Relaxed structures: ZrTe2

In ZrTe2, one Te atom in 24 was replaced by Br, Sb or Bi. All runs used one cell of 36 atoms, in which the atoms and the lattice relaxed.

ZrTe2 (C2/m), relaxed in r2SCAN+D3(BJ):
{"group": "C2/m", "cell": {"a": 6.9, "b": 3.985, "c": 7.347, "beta": 108.31}, "sites": [["Te", "4i", 0.2482, 0, 0.746], ["Zr", "2a", 0, 0, 0]]}

ZrTe2 (C2/m), relaxed in rVV10:
{"group": "C2/m", "cell": {"a": 6.959, "b": 4.006, "c": 7.348, "beta": 108.51}, "sites": [["Te", "4i", 0.2459, 0, 0.7406], ["Zr", "2a", 0, 0, 0]]}

ZrTe2 (C2/m), relaxed in HSE06+D3(BJ):
{"group": "C2/m", "cell": {"a": 6.728, "b": 3.872, "c": 7.054, "beta": 108.51}, "sites": [["Te", "4i", 0.2436, 0, 0.7321], ["Zr", "2a", 0, 0, 0]]}

Br substituting for Te in ZrTe2 (C2/m), 1 in 24, relaxed in r2SCAN+D3(BJ):
36
Lattice="-2.0691 7.9565 7.0218 -8.2669 -1.9857 -6.679 -8.9526 -3.9726 7.2487" pbc="T T T"
Te -4.677 -0.001 -1.621
Te -8.087 1.969 -1.508
Te -11.524 -0.013 -1.405
Br -8.085 -1.982 -1.264
Zr -6.828 0.105 0.28
Zr -10.32 1.978 0.346
Zr -13.813 -3.98 0.426
Zr -10.422 -1.999 0.389
Te -2.232 0.005 1.847
Te -5.695 -1.985 1.95
Te -5.666 2.02 1.971
Te -9.119 -0.007 2.064
Te -9.128 3.988 2.075
Te -12.594 -1.986 2.19
Te -12.581 1.98 2.18
Te -16.009 -3.962 2.294
Te -3.28 5.961 5.281
Te -6.726 -0.01 5.371
Te -6.743 3.987 5.389
Te -10.168 -1.992 5.486
Te -10.149 2.022 5.505
Te -13.597 0.023 5.613
Te -13.59 4.01 5.619
Te -17.057 1.987 5.714
Zr -2.092 7.918 7.014
Zr -5.5 2.012 7.095
Zr -5.533 5.974 7.141
Zr -8.945 -0.03 7.218
Zr -12.364 -1.958 7.341
Zr -8.922 3.896 7.292
Zr -12.395 2.005 7.353
Zr -15.84 0.051 7.456
Te -7.739 1.97 8.982
Te -11.19 0.004 9.087
Te -11.19 3.991 9.093
Te -14.641 1.997 9.201

Br substituting for Te in ZrTe2 (C2/m), 1 in 24, relaxed in rVV10:
36
Lattice="-2.084 8.0065 7.0409 -8.3185 -1.9972 -6.6958 -9.0127 -4.0011 7.2737" pbc="T T T"
Te -4.704 0.001 -1.657
Te -8.14 1.986 -1.543
Te -11.599 -0.013 -1.44
Br -8.139 -1.996 -1.299
Zr -6.873 0.105 0.275
Zr -10.388 1.99 0.349
Zr -13.902 -4.006 0.435
Zr -10.49 -2.012 0.389
Te -2.248 0.004 1.888
Te -5.732 -1.997 1.986
Te -5.701 2.034 2.006
Te -9.176 -0.008 2.1
Te -9.185 4.011 2.118
Te -12.676 -1.998 2.23
Te -12.659 1.995 2.221
Te -16.114 -3.992 2.342
Te -3.303 5.998 5.265
Te -6.772 -0.012 5.359
Te -6.789 4.011 5.373
Te -10.234 -2.011 5.478
Te -10.219 2.027 5.491
Te -13.688 0.021 5.603
Te -13.685 4.029 5.606
Te -17.173 1.998 5.708
Zr -2.107 7.966 7.042
Zr -5.538 2.023 7.115
Zr -9.004 -0.033 7.244
Zr -5.57 6.009 7.161
Zr -8.981 3.919 7.31
Zr -12.445 -1.972 7.367
Zr -12.476 2.016 7.379
Zr -15.944 0.049 7.483
Te -7.788 1.982 9.04
Te -11.263 0.003 9.15
Te -11.262 4.015 9.151
Te -14.735 2.009 9.265

Br substituting for Te in ZrTe2 (C2/m), 1 in 24, relaxed in HSE06+D3(BJ):
36
Lattice="-2.0136 7.7401 6.7517 -8.0385 -1.9333 -6.4182 -8.7109 -3.8664 6.9723" pbc="T T T"
Te -4.542 0.001 -1.649
Te -7.87 1.924 -1.539
Te -11.216 -0.011 -1.438
Br -7.867 -1.93 -1.314
Zr -6.653 0.083 0.248
Zr -10.042 1.924 0.334
Zr -13.43 -3.872 0.426
Zr -10.122 -1.944 0.359
Te -2.172 0.002 1.87
Te -5.539 -1.932 1.961
Te -5.514 1.954 1.98
Te -8.866 -0.01 2.071
Te -8.875 3.875 2.093
Te -12.239 -1.933 2.197
Te -12.231 1.927 2.193
Te -15.571 -3.86 2.311
Te -3.191 5.803 4.989
Te -6.547 -0.011 5.084
Te -6.557 3.875 5.092
Te -9.893 -1.939 5.197
Te -9.879 1.955 5.205
Te -13.23 0.019 5.316
Te -13.23 3.891 5.316
Te -16.594 1.932 5.419
Zr -5.356 1.949 6.832
Zr -2.032 7.708 6.753
Zr -5.379 5.807 6.864
Zr -8.703 -0.026 6.954
Zr -8.686 3.803 6.996
Zr -12.033 -1.909 7.07
Zr -12.057 1.948 7.075
Zr -15.408 0.041 7.182
Te -7.53 1.924 8.726
Te -10.885 0.004 8.836
Te -10.881 3.884 8.83
Te -14.236 1.94 8.947

Sb substituting for Te in ZrTe2 (C2/m), 1 in 24, relaxed in r2SCAN+D3(BJ):
36
Lattice="-2.0436 7.9798 7.0412 -8.2754 -2.0189 -6.6989 -8.9535 -3.9937 7.2468" pbc="T T T"
Te -4.645 -0.012 -1.624
Sb -8.094 -2.001 -1.541
Te -8.095 1.981 -1.509
Te -11.529 -0.011 -1.399
Zr -3.457 1.971 0.12
Zr -6.914 -0.058 0.207
Zr -6.884 3.951 0.234
Zr -10.289 -2.01 0.311
Zr -10.327 1.976 0.338
Zr -13.763 -4.009 0.445
Zr -13.776 -0.029 0.452
Te -2.231 -0.009 1.846
Te -5.674 -2.013 1.964
Te -5.688 1.963 1.961
Te -9.136 -0.013 2.079
Te -9.123 3.972 2.074
Te -12.56 -2.019 2.173
Te -12.566 1.966 2.183
Te -16.022 -4.023 2.285
Te -3.25 5.991 5.309
Te -6.702 0.009 5.415
Te -6.696 3.997 5.414
Te -10.154 -1.991 5.521
Te -10.153 1.989 5.521
Te -13.599 -0.021 5.636
Te -13.583 3.97 5.635
Te -17.026 1.979 5.749
Zr -8.944 -3.977 7.239
Zr -8.96 4.021 7.241
Zr -5.489 5.98 7.151
Zr -8.951 0.011 7.259
Zr -12.386 1.98 7.367
Te -7.743 1.998 8.987
Te -11.187 -0.019 9.096
Te -11.185 3.957 9.112
Te -14.627 1.968 9.21

Sb substituting for Te in ZrTe2 (C2/m), 1 in 24, relaxed in rVV10:
36
Lattice="-2.0441 8.0574 7.0589 -8.3436 -2.0568 -6.7143 -9.0075 -4.0062 7.2201" pbc="T T T"
Te -4.677 -0.007 -1.664
Sb -8.147 -2.009 -1.602
Te -8.146 1.997 -1.549
Te -11.605 -0.01 -1.449
Zr -3.478 1.984 0.12
Zr -6.958 -0.055 0.204
Zr -6.931 3.979 0.235
Zr -10.366 -2.028 0.296
Zr -10.398 1.989 0.33
Zr -13.863 -4.047 0.413
Zr -13.871 -0.035 0.433
Te -2.248 -0.017 1.877
Te -5.719 -2.036 1.985
Te -5.729 1.969 1.994
Te -9.202 -0.024 2.101
Te -9.189 3.993 2.107
Te -12.65 -2.045 2.184
Te -12.654 1.97 2.205
Te -16.14 -4.068 2.286
Te -3.257 6.059 5.281
Te -6.736 0.033 5.37
Te -6.729 4.05 5.38
Te -10.213 -1.981 5.461
Te -10.207 2.028 5.476
Te -13.68 0 5.579
Te -13.661 4.024 5.59
Te -17.129 2.014 5.69
Zr -8.998 -3.989 7.208
Zr -9.005 0.023 7.243
Zr -9.006 4.063 7.242
Zr -5.511 6.043 7.159
Zr -12.462 2.007 7.35
Te -7.789 2.023 9.014
Te -11.259 -0.01 9.113
Te -11.253 3.997 9.137
Te -14.72 1.989 9.228

Sb substituting for Te in ZrTe2 (C2/m), 1 in 24, relaxed in HSE06+D3(BJ):
36
Lattice="-1.9738 7.7764 6.7696 -8.051 -1.9854 -6.437 -8.7034 -3.883 6.9411" pbc="T T T"
Te -4.516 -0.01 -1.653
Sb -7.867 -1.944 -1.596
Te -7.865 1.924 -1.542
Te -11.202 -0.016 -1.443
Zr -3.357 1.914 0.116
Zr -6.717 -0.057 0.203
Zr -6.69 3.839 0.227
Zr -10.009 -1.965 0.294
Zr -10.036 1.917 0.325
Zr -13.388 -3.92 0.41
Zr -13.391 -0.042 0.421
Te -2.166 -0.017 1.865
Te -5.52 -1.971 1.973
Te -5.528 1.898 1.976
Te -8.882 -0.029 2.084
Te -8.867 3.854 2.088
Te -12.211 -1.982 2.164
Te -12.214 1.895 2.183
Te -15.583 -3.942 2.271
Te -3.149 5.843 5.007
Te -6.509 0.021 5.099
Te -6.501 3.905 5.105
Te -9.868 -1.929 5.193
Te -9.859 1.946 5.203
Te -13.215 -0.018 5.306
Te -13.193 3.872 5.314
Te -16.543 1.927 5.414
Zr -8.695 -3.868 6.93
Zr -5.321 5.83 6.872
Zr -8.699 0.008 6.958
Zr -8.697 3.913 6.955
Zr -12.036 1.924 7.061
Te -7.521 1.945 8.712
Te -10.873 -0.022 8.814
Te -10.865 3.848 8.834
Te -14.212 1.907 8.925

Bi substituting for Te in ZrTe2 (C2/m), 1 in 24, relaxed in r2SCAN+D3(BJ):
36
Lattice="-2.0355 7.9753 7.0617 -8.2684 -2.0231 -6.7199 -8.9428 -3.9935 7.2633" pbc="T T T"
Bi -8.086 -1.998 -1.661
Te -4.653 -0.019 -1.619
Te -8.082 1.961 -1.505
Te -11.502 -0.02 -1.401
Zr -3.449 1.971 0.117
Zr -6.873 3.949 0.23
Zr -10.3 -2.014 0.35
Zr -6.891 -0.039 0.251
Zr -10.313 1.975 0.343
Zr -13.753 -4.02 0.43
Zr -13.759 -0.034 0.445
Te -2.224 -0.009 1.843
Te -5.667 -2.017 1.978
Te -5.672 1.972 1.972
Te -9.127 -0.018 2.093
Te -9.111 3.97 2.071
Te -12.56 -2.027 2.176
Te -12.553 1.953 2.185
Te -16.006 -4.029 2.271
Te -3.244 5.983 5.323
Te -6.691 0.01 5.426
Te -6.695 4.002 5.434
Te -10.149 -1.99 5.525
Te -10.136 2.004 5.54
Te -13.579 -0.023 5.648
Te -13.547 3.974 5.653
Te -16.998 1.967 5.752
Zr -8.935 -3.979 7.24
Zr -5.473 5.978 7.177
Zr -8.943 0.001 7.264
Zr -8.932 3.995 7.299
Zr -12.37 1.971 7.385
Te -7.727 1.98 9.01
Te -11.17 -0.025 9.114
Te -11.169 3.949 9.143
Te -14.609 1.962 9.228

Bi substituting for Te in ZrTe2 (C2/m), 1 in 24, relaxed in rVV10:
36
Lattice="-2.0481 8.0375 7.0764 -8.3293 -2.0428 -6.7321 -8.9938 -3.9959 7.2472" pbc="T T T"
Bi -8.141 -2.004 -1.729
Te -4.694 -0.018 -1.658
Te -8.136 1.971 -1.544
Te -11.578 -0.01 -1.445
Zr -3.468 1.989 0.113
Zr -6.923 3.984 0.228
Zr -6.927 -0.018 0.263
Zr -10.384 1.997 0.34
Zr -13.85 -4.036 0.404
Zr -10.385 -2.017 0.354
Zr -13.849 -0.02 0.432
Te -2.234 -0.008 1.874
Te -5.705 -2.026 2.007
Te -5.711 1.988 2.01
Te -9.188 -0.014 2.123
Te -9.178 4.003 2.105
Te -12.649 -2.037 2.201
Te -12.64 1.97 2.216
Te -16.113 -4.046 2.28
Te -3.264 6.035 5.29
Te -6.729 0.031 5.383
Te -6.736 4.047 5.403
Te -10.212 -1.973 5.466
Te -10.195 2.052 5.499
Te -13.663 0.006 5.596
Te -13.625 4.034 5.613
Te -17.101 2.007 5.695
Zr -8.99 -3.987 7.211
Zr -5.506 6.033 7.187
Zr -8.996 0.015 7.252
Zr -8.978 4.025 7.315
Zr -12.45 2.004 7.377
Te -7.776 2.002 9.048
Te -11.242 -0.007 9.14
Te -11.241 3.993 9.178
Te -14.704 1.993 9.255

Bi substituting for Te in ZrTe2 (C2/m), 1 in 24, relaxed in HSE06+D3(BJ):
36
Lattice="-1.9803 7.7526 6.7898 -8.0346 -1.9673 -6.4576 -8.6853 -3.8646 6.9683" pbc="T T T"
Bi -7.859 -1.937 -1.708
Te -4.533 -0.019 -1.65
Te -7.854 1.899 -1.54
Te -11.177 -0.014 -1.441
Zr -3.348 1.919 0.108
Zr -6.681 3.844 0.219
Zr -10.019 -1.948 0.347
Zr -6.688 -0.022 0.256
Zr -10.021 1.925 0.331
Zr -13.368 -3.897 0.401
Zr -13.366 -0.021 0.423
Te -2.155 -0.008 1.86
Te -5.501 -1.955 1.996
Te -5.51 1.917 1.99
Te -8.867 -0.011 2.107
Te -8.855 3.863 2.082
Te -12.203 -1.967 2.181
Te -12.198 1.9 2.193
Te -15.548 -3.904 2.263
Te -3.156 5.819 5.017
Te -6.501 0.023 5.114
Te -6.509 3.898 5.128
Te -9.863 -1.913 5.199
Te -9.845 1.974 5.227
Te -13.193 -0.003 5.322
Te -13.155 3.886 5.337
Te -16.512 1.928 5.42
Zr -8.682 -3.858 6.935
Zr -5.319 5.817 6.899
Zr -8.687 0.007 6.969
Zr -8.671 3.882 7.027
Zr -12.02 1.927 7.09
Te -7.507 1.93 8.75
Te -10.853 -0.014 8.844
Te -10.852 3.846 8.88
Te -14.194 1.916 8.954
